Crystal record: NiAuTe (F-43m)

This crystal was built from NiCuTe (F-43m) by replacing Cu by Au.

Our DFT code relaxed the cell in r2SCAN, with our DFT code's soft PAW datasets, plane waves to 500 eV, Gaussian smearing of 0.1 eV. A copy was also relaxed with PBEsol (our DFT code).

Computing times, on virtual CPUs of a shared AMD EPYC server
Method | k-points | One run
r2SCAN (our DFT code) | 12×12×12 | 32 s on 1 CPU
PBEsol (our DFT code) | 12×12×12 | 23 s on 1 CPU
MGGAC (VASP) | 12×12×12 | not given
HSE06 (our DFT code) | 10×10×10 | 70 s on 6 CPUs
PBEsol+DMFT (w2dynamics) | 18×18×18 | not given
One run is the wall time to compute the 3-atom cell from scratch, at fixed geometry with those k-points, plus any analysis of its bands, orbitals and charges, which differs between methods. DMFT's k-points and times are for primitive cells, which can have fewer atoms, and one run covers its bands and all the iterations of its loop.

The properties listed below are for a state with no moment on Ni. The plasma energy is the unscreened one, from the bands' slopes on the Fermi surface, which was sampled on a fine grid of its own, and not on the k-mesh. It is not the plasmon's energy, which is shifted by transitions between bands. Among metals that have been measured, Drude fits to optical data mostly come within 10% of such values for simple and noble metals. They are up to about 40% lower for transition metals and their compounds, and lower still for strongly correlated ones. Spin-orbit coupling can matter with Au: in tests on metals with 5d elements, it lowered the plasma energy by 5% typically and 17% at most. The resistivity is only the part that phonons cause in a perfect, ordered crystal, by the Boltzmann equation with harmonic phonons and no thermal expansion. In tests, half of 74 compounds measured 1.1 to 2 times r2SCAN's value, or 1.2 to 2.1 times PBEsol's, in part from their defects. A quarter measured more, carbides often several times as much, and a few about a third less than was computed. Spin-orbit coupling is left out, and can matter with Au: in tests with Ta, W, Re, Ir and Pt, leaving it out put the resistivity 4 to 36% low.

data_NiAuTe
_symmetry_space_group_name_H-M 'F-43m'
_symmetry_Int_Tables_number 216
_cell_length_a 6.11
_cell_length_b 6.11
_cell_length_c 6.11
_cell_angle_alpha 90
_cell_angle_beta 90
_cell_angle_gamma 90
loop_
_atom_site_label
_atom_site_fract_x
_atom_site_fract_y
_atom_site_fract_z
Ni1 0.25 0.25 0.25
Au1 0 0 0
Te1 0 0 0.5

Property | r2SCAN | PBEsol
Formation energy (eV/atom) | 0.027 | −0.013
Volume per atom (Å³) | 19.01 | 18.49
Resistivity from phonons at 300 K (mean over directions), in μΩ cm | n/a | 36.6
Drude plasma energy (mean over directions), in eV | 5.38 | 5.42

It has no band gap in r2SCAN, and the states at the Fermi level are mainly Ni d and Te p. It has none in HSE06 either. Dynamical mean-field theory (PBEsol+DMFT in w2dynamics; U = 8.5 eV and J = 0.93 eV on Ni d; a static U of 2 eV on Te p) describes the paramagnet at 600 K. Such results depend on U and J, and some true Mott insulators stay metals. The paramagnet is a Fermi liquid. It has a mass enhancement of 1.4 and no large unscreened d moment.

At 0 K, r2SCAN finds an imaginary vibration in a supercell of 192 atoms, which may only come from too few k-points, though PBEsol finds no imaginary vibration in a supercell of 192 atoms. In r2SCAN it is unstable against its elements.